Relaxed structures: Ti3AlC

One point defect at a time was put into Ti3AlC: Al vacancy; Ti vacancy (15-fold site); Al interstitial. The perfect cell has 30 atoms. Its lattice was held, and the atoms relaxed.

A neutral Al vacancy in Ti3AlC (Cmcm), 30-atom cell, relaxed in r2SCAN:
{"group": "Amm2", "cell": {"a": 8.526, "b": 9.331, "c": 10.825}, "sites": [["Al", "2a", 0, 0, 0.0841], ["Al", "4d", 0, 0.1656, 0.5821], ["Al", "4e", 0.5, 0.1609, 0.0842], ["C", "4c", 0.2535, 0, 0.3358], ["C", "8f", 0.2512, 0.167, 0.833], ["Ti", "2a", 0, 0, 0.3663], ["Ti", "2b", 0.5, 0, 0.2951], ["Ti", "4c", 0.2167, 0, 0.7065], ["Ti", "4c", 0.284, 0, 0.96], ["Ti", "4d", 0, 0.166, 0.8668], ["Ti", "4e", 0.5, 0.1704, 0.8006], ["Ti", "8f", 0.2141, 0.1679, 0.2066], ["Ti", "8f", 0.2922, 0.1673, 0.4602]]}

A neutral Al vacancy in Ti3AlC (Cmcm), 30-atom cell, relaxed in PBEsol:
{"group": "Amm2", "cell": {"a": 8.481, "b": 9.275, "c": 10.74}, "sites": [["Al", "2a", 0, 0, 0.0837], ["Al", "4d", 0, 0.1653, 0.5821], ["Al", "4e", 0.5, 0.1613, 0.0845], ["C", "4c", 0.253, 0, 0.3353], ["C", "8f", 0.2512, 0.1671, 0.8332], ["Ti", "2a", 0, 0, 0.3657], ["Ti", "2b", 0.5, 0, 0.296], ["Ti", "4c", 0.218, 0, 0.7063], ["Ti", "4c", 0.2843, 0, 0.9601], ["Ti", "4d", 0, 0.1661, 0.8657], ["Ti", "4e", 0.5, 0.1698, 0.8011], ["Ti", "8f", 0.2139, 0.1677, 0.2069], ["Ti", "8f", 0.2927, 0.1668, 0.4602]]}

A neutral Ti vacancy (15-fold site) in Ti3AlC (Cmcm), 30-atom cell, relaxed in r2SCAN:
{"group": "Amm2", "cell": {"a": 8.526, "b": 9.331, "c": 10.825}, "sites": [["Al", "2a", 0, 0, 0.0819], ["Al", "2b", 0.5, 0, 0.587], ["Al", "4d", 0, 0.1698, 0.5822], ["Al", "4e", 0.5, 0.162, 0.0859], ["C", "4c", 0.2454, 0, 0.3357], ["C", "8f", 0.2518, 0.1705, 0.8326], ["Ti", "2a", 0, 0, 0.3691], ["Ti", "4c", 0.2137, 0, 0.706], ["Ti", "4c", 0.2829, 0, 0.9587], ["Ti", "4d", 0, 0.1655, 0.8658], ["Ti", "4e", 0.5, 0.1556, 0.7988], ["Ti", "8f", 0.2148, 0.1637, 0.2064], ["Ti", "8f", 0.2895, 0.1639, 0.4597]]}

A neutral Ti vacancy (15-fold site) in Ti3AlC (Cmcm), 30-atom cell, relaxed in PBEsol:
{"group": "Amm2", "cell": {"a": 8.481, "b": 9.275, "c": 10.74}, "sites": [["Al", "2a", 0, 0, 0.082], ["Al", "2b", 0.5, 0, 0.5871], ["Al", "4d", 0, 0.1694, 0.5822], ["Al", "4e", 0.5, 0.161, 0.0858], ["C", "4c", 0.2476, 0, 0.3353], ["C", "8f", 0.2515, 0.1701, 0.8327], ["Ti", "2a", 0, 0, 0.3683], ["Ti", "4c", 0.2138, 0, 0.706], ["Ti", "4c", 0.2826, 0, 0.9587], ["Ti", "4d", 0, 0.1661, 0.8649], ["Ti", "4e", 0.5, 0.157, 0.7998], ["Ti", "8f", 0.2144, 0.164, 0.2065], ["Ti", "8f", 0.2887, 0.1641, 0.4599]]}

A neutral Al interstitial in Ti3AlC (Cmcm), 30-atom cell, relaxed in r2SCAN:
{"group": "Amm2", "cell": {"a": 8.526, "b": 9.331, "c": 10.825}, "sites": [["Al", "2a", 0, 0, 0.0829], ["Al", "2b", 0.5, 0, 0.1429], ["Al", "2b", 0.5, 0, 0.5978], ["Al", "4d", 0, 0.1692, 0.5921], ["Al", "4e", 0.5, 0.2292, 0.0575], ["C", "4c", 0.2482, 0, 0.3317], ["C", "8f", 0.2497, 0.1689, 0.8323], ["Ti", "2a", 0, 0, 0.3561], ["Ti", "2b", 0.5, 0, 0.3627], ["Ti", "4c", 0.2166, 0, 0.7078], ["Ti", "4c", 0.2901, 0, 0.9583], ["Ti", "4d", 0, 0.1652, 0.8635], ["Ti", "4e", 0.5, 0.1676, 0.8047], ["Ti", "8f", 0.2301, 0.1652, 0.201], ["Ti", "8f", 0.2579, 0.1638, 0.4594]]}

A neutral Al interstitial in Ti3AlC (Cmcm), 30-atom cell, relaxed in PBEsol:
{"group": "Amm2", "cell": {"a": 8.481, "b": 9.275, "c": 10.74}, "sites": [["Al", "2a", 0, 0, 0.0831], ["Al", "2b", 0.5, 0, 0.1445], ["Al", "2b", 0.5, 0, 0.5994], ["Al", "4d", 0, 0.1692, 0.5929], ["Al", "4e", 0.5, 0.229, 0.0557], ["C", "4c", 0.2488, 0, 0.3306], ["C", "8f", 0.2497, 0.169, 0.8325], ["Ti", "2a", 0, 0, 0.3555], ["Ti", "2b", 0.5, 0, 0.3647], ["Ti", "4c", 0.2167, 0, 0.708], ["Ti", "4c", 0.2902, 0, 0.958], ["Ti", "4d", 0, 0.1652, 0.8633], ["Ti", "4e", 0.5, 0.1687, 0.8047], ["Ti", "8f", 0.2303, 0.1656, 0.201], ["Ti", "8f", 0.257, 0.1632, 0.4593]]}
